Relaxed structures: TaNbPd2

In TaNbPd2, every Pd atom was replaced by Ni, Zn or Au. Each began in the structure of TaNbPd2, and the atoms and the lattice relaxed within its symmetry.

TaNbPd2 (P4/mmm), relaxed in PBEsol (our DFT code):
{"group": "P4/mmm", "cell": {"a": 3.935, "c": 4.07}, "sites": [["Nb", "1c", 0.5, 0.5, 0], ["Pd", "2e", 0, 0.5, 0.5], ["Ta", "1a", 0, 0, 0]]}

TaNbPd2 (P4/mmm), relaxed in LDA (VASP):
{"group": "P4/mmm", "cell": {"a": 3.914, "c": 4.052}, "sites": [["Nb", "1c", 0.5, 0.5, 0], ["Pd", "2e", 0, 0.5, 0.5], ["Ta", "1a", 0, 0, 0]]}

TaNbPd2 (P4/mmm), relaxed in MS0 (VASP):
{"group": "P4/mmm", "cell": {"a": 3.934, "c": 4.078}, "sites": [["Nb", "1c", 0.5, 0.5, 0], ["Pd", "2e", 0, 0.5, 0.5], ["Ta", "1a", 0, 0, 0]]}

TaNbPd2 (P4/mmm), relaxed in TPSS (VASP):
{"group": "P4/mmm", "cell": {"a": 3.961, "c": 4.096}, "sites": [["Nb", "1c", 0.5, 0.5, 0], ["Pd", "2e", 0, 0.5, 0.5], ["Ta", "1a", 0, 0, 0]]}

TaNbNi2 (P4/mmm), relaxed in r2SCAN (our DFT code):
{"group": "P4/mmm", "cell": {"a": 3.852, "c": 3.782}, "sites": [["Nb", "1c", 0.5, 0.5, 0], ["Ni", "2e", 0, 0.5, 0.5], ["Ta", "1a", 0, 0, 0]]}

TaNbNi2 (P4/mmm), relaxed in PBEsol (our DFT code):
{"group": "P4/mmm", "cell": {"a": 3.838, "c": 3.75}, "sites": [["Nb", "1c", 0.5, 0.5, 0], ["Ni", "2e", 0, 0.5, 0.5], ["Ta", "1a", 0, 0, 0]]}

TaNbNi2 (P4/mmm), relaxed in LDA (VASP):
{"group": "P4/mmm", "cell": {"a": 3.826, "c": 3.711}, "sites": [["Nb", "1c", 0.5, 0.5, 0], ["Ni", "2e", 0, 0.5, 0.5], ["Ta", "1a", 0, 0, 0]]}

TaNbNi2 (P4/mmm), relaxed in MS0 (VASP):
{"group": "P4/mmm", "cell": {"a": 3.822, "c": 3.772}, "sites": [["Nb", "1c", 0.5, 0.5, 0], ["Ni", "2e", 0, 0.5, 0.5], ["Ta", "1a", 0, 0, 0]]}

TaNbNi2 (P4/mmm), relaxed in TPSS (VASP):
{"group": "P4/mmm", "cell": {"a": 3.868, "c": 3.748}, "sites": [["Nb", "1c", 0.5, 0.5, 0], ["Ni", "2e", 0, 0.5, 0.5], ["Ta", "1a", 0, 0, 0]]}

TaNbZn2 (P4/mmm), relaxed in r2SCAN (our DFT code):
{"group": "P4/mmm", "cell": {"a": 4.0, "c": 3.95}, "sites": [["Nb", "1c", 0.5, 0.5, 0], ["Ta", "1a", 0, 0, 0], ["Zn", "2e", 0, 0.5, 0.5]]}

TaNbZn2 (P4/mmm), relaxed in PBEsol (our DFT code):
{"group": "P4/mmm", "cell": {"a": 3.972, "c": 3.928}, "sites": [["Nb", "1c", 0.5, 0.5, 0], ["Ta", "1a", 0, 0, 0], ["Zn", "2e", 0, 0.5, 0.5]]}

TaNbZn2 (P4/mmm), relaxed in LDA (VASP):
{"group": "P4/mmm", "cell": {"a": 3.951, "c": 3.895}, "sites": [["Nb", "1c", 0.5, 0.5, 0], ["Ta", "1a", 0, 0, 0], ["Zn", "2e", 0, 0.5, 0.5]]}

TaNbZn2 (P4/mmm), relaxed in MS0 (VASP):
{"group": "P4/mmm", "cell": {"a": 3.985, "c": 3.907}, "sites": [["Nb", "1c", 0.5, 0.5, 0], ["Ta", "1a", 0, 0, 0], ["Zn", "2e", 0, 0.5, 0.5]]}

TaNbZn2 (P4/mmm), relaxed in TPSS (VASP):
{"group": "P4/mmm", "cell": {"a": 3.988, "c": 3.922}, "sites": [["Nb", "1c", 0.5, 0.5, 0], ["Ta", "1a", 0, 0, 0], ["Zn", "2e", 0, 0.5, 0.5]]}

TaNbAu2 (P4/mmm), relaxed in PBEsol (our DFT code):
{"group": "P4/mmm", "cell": {"a": 4.047, "c": 4.144}, "sites": [["Au", "2e", 0, 0.5, 0.5], ["Nb", "1c", 0.5, 0.5, 0], ["Ta", "1a", 0, 0, 0]]}

TaNbAu2 (P4/mmm), relaxed in LDA (VASP):
{"group": "P4/mmm", "cell": {"a": 4.013, "c": 4.153}, "sites": [["Au", "2e", 0, 0.5, 0.5], ["Nb", "1c", 0.5, 0.5, 0], ["Ta", "1a", 0, 0, 0]]}

TaNbAu2 (P4/mmm), relaxed in MS0 (VASP):
{"group": "P4/mmm", "cell": {"a": 4.053, "c": 4.114}, "sites": [["Au", "2e", 0, 0.5, 0.5], ["Nb", "1c", 0.5, 0.5, 0], ["Ta", "1a", 0, 0, 0]]}

TaNbAu2 (P4/mmm), relaxed in TPSS (VASP):
{"group": "P4/mmm", "cell": {"a": 4.082, "c": 4.161}, "sites": [["Au", "2e", 0, 0.5, 0.5], ["Nb", "1c", 0.5, 0.5, 0], ["Ta", "1a", 0, 0, 0]]}

TaNbAu2 (P4/mmm), held on the lattice of TaNbPd2, relaxed in r2SCAN (our DFT code):
{"group": "P4/mmm", "cell": {"a": 3.958, "c": 4.104}, "sites": [["Au", "2e", 0, 0.5, 0.5], ["Nb", "1c", 0.5, 0.5, 0], ["Ta", "1a", 0, 0, 0]]}

TaNbAu2 (P4/mmm), held on the lattice of TaNbPd2, relaxed in PBEsol (our DFT code):
{"group": "P4/mmm", "cell": {"a": 3.935, "c": 4.07}, "sites": [["Au", "2e", 0, 0.5, 0.5], ["Nb", "1c", 0.5, 0.5, 0], ["Ta", "1a", 0, 0, 0]]}

TaNbAu2 (P4/mmm), held on the lattice of TaNbPd2, relaxed in LDA (VASP):
{"group": "P4/mmm", "cell": {"a": 3.914, "c": 4.051}, "sites": [["Au", "2e", 0, 0.5, 0.5], ["Nb", "1c", 0.5, 0.5, 0], ["Ta", "1a", 0, 0, 0]]}

TaNbAu2 (P4/mmm), held on the lattice of TaNbPd2, relaxed in MS0 (VASP):
{"group": "P4/mmm", "cell": {"a": 3.934, "c": 4.077}, "sites": [["Au", "2e", 0, 0.5, 0.5], ["Nb", "1c", 0.5, 0.5, 0], ["Ta", "1a", 0, 0, 0]]}

TaNbAu2 (P4/mmm), held on the lattice of TaNbPd2, relaxed in TPSS (VASP):
{"group": "P4/mmm", "cell": {"a": 3.961, "c": 4.096}, "sites": [["Au", "2e", 0, 0.5, 0.5], ["Nb", "1c", 0.5, 0.5, 0], ["Ta", "1a", 0, 0, 0]]}
